Relaxed structures: ScInAl2N4

In ScInAl2N4 at 6 GPa, every In atom was replaced by Ga or Y. Each began in the structure of ScInAl2N4, and the atoms and the lattice relaxed at 6 GPa within its symmetry.

ScInAl2N4 (Cmmm), at 6 GPa, relaxed in r2SCAN+rVV10 (VASP):
{"group": "Cmmm", "cell": {"a": 6.095, "b": 8.631, "c": 3.071}, "sites": [["Al", "4e", 0.25, 0.25, 0], ["In", "2c", 0, 0.5, 0.5], ["N", "4g", 0.2434, 0, 0], ["N", "4j", 0, 0.2477, 0.5], ["Sc", "2d", 0, 0, 0.5]]}

ScGaAl2N4 (Cmmm), at 6 GPa, relaxed in HSE06 (VASP):
{"group": "Cmmm", "cell": {"a": 5.899, "b": 8.345, "c": 2.974}, "sites": [["Al", "4e", 0.25, 0.25, 0], ["Ga", "2c", 0, 0.5, 0.5], ["N", "4g", 0.2419, 0.5, 0], ["N", "4j", 0, 0.2552, 0.5], ["Sc", "2d", 0, 0, 0.5]]}

ScGaAl2N4 (Cmmm), at 6 GPa, relaxed in PBEsol (VASP):
{"group": "Cmmm", "cell": {"a": 5.898, "b": 8.346, "c": 2.977}, "sites": [["Al", "4e", 0.25, 0.25, 0], ["Ga", "2c", 0, 0.5, 0.5], ["N", "4g", 0.2425, 0.5, 0], ["N", "4j", 0, 0.2552, 0.5], ["Sc", "2d", 0, 0, 0.5]]}

ScGaAl2N4 (Cmmm), at 6 GPa, relaxed in r2SCAN (VASP):
{"group": "Cmmm", "cell": {"a": 5.91, "b": 8.363, "c": 2.979}, "sites": [["Al", "4e", 0.25, 0.25, 0], ["Ga", "2c", 0, 0.5, 0.5], ["N", "4g", 0.2416, 0.5, 0], ["N", "4j", 0, 0.2554, 0.5], ["Sc", "2d", 0, 0, 0.5]]}

ScYAl2N4 (Cmmm), at 6 GPa, relaxed in HSE06 (VASP):
{"group": "Cmmm", "cell": {"a": 6.23, "b": 8.775, "c": 3.111}, "sites": [["Al", "4e", 0.25, 0.25, 0], ["N", "4g", 0.2385, 0, 0], ["N", "4j", 0, 0.2444, 0.5], ["Sc", "2d", 0, 0, 0.5], ["Y", "2c", 0, 0.5, 0.5]]}

ScYAl2N4 (Cmmm), at 6 GPa, relaxed in PBEsol (VASP):
{"group": "Cmmm", "cell": {"a": 6.217, "b": 8.782, "c": 3.105}, "sites": [["Al", "4e", 0.25, 0.25, 0], ["N", "4g", 0.2379, 0, 0], ["N", "4j", 0, 0.2442, 0.5], ["Sc", "2d", 0, 0, 0.5], ["Y", "2c", 0, 0.5, 0.5]]}

ScYAl2N4 (Cmmm), at 6 GPa, relaxed in r2SCAN (VASP):
{"group": "Cmmm", "cell": {"a": 6.246, "b": 8.807, "c": 3.119}, "sites": [["Al", "4e", 0.25, 0.25, 0], ["N", "4g", 0.2382, 0, 0], ["N", "4j", 0, 0.2443, 0.5], ["Sc", "2d", 0, 0, 0.5], ["Y", "2c", 0, 0.5, 0.5]]}

ScYAl2N4 (Cmmm), at 6 GPa, relaxed in r2SCAN+rVV10 (VASP):
{"group": "Cmmm", "cell": {"a": 6.236, "b": 8.795, "c": 3.115}, "sites": [["Al", "4e", 0.25, 0.25, 0], ["N", "4g", 0.2381, 0, 0], ["N", "4j", 0, 0.2443, 0.5], ["Sc", "2d", 0, 0, 0.5], ["Y", "2c", 0, 0.5, 0.5]]}
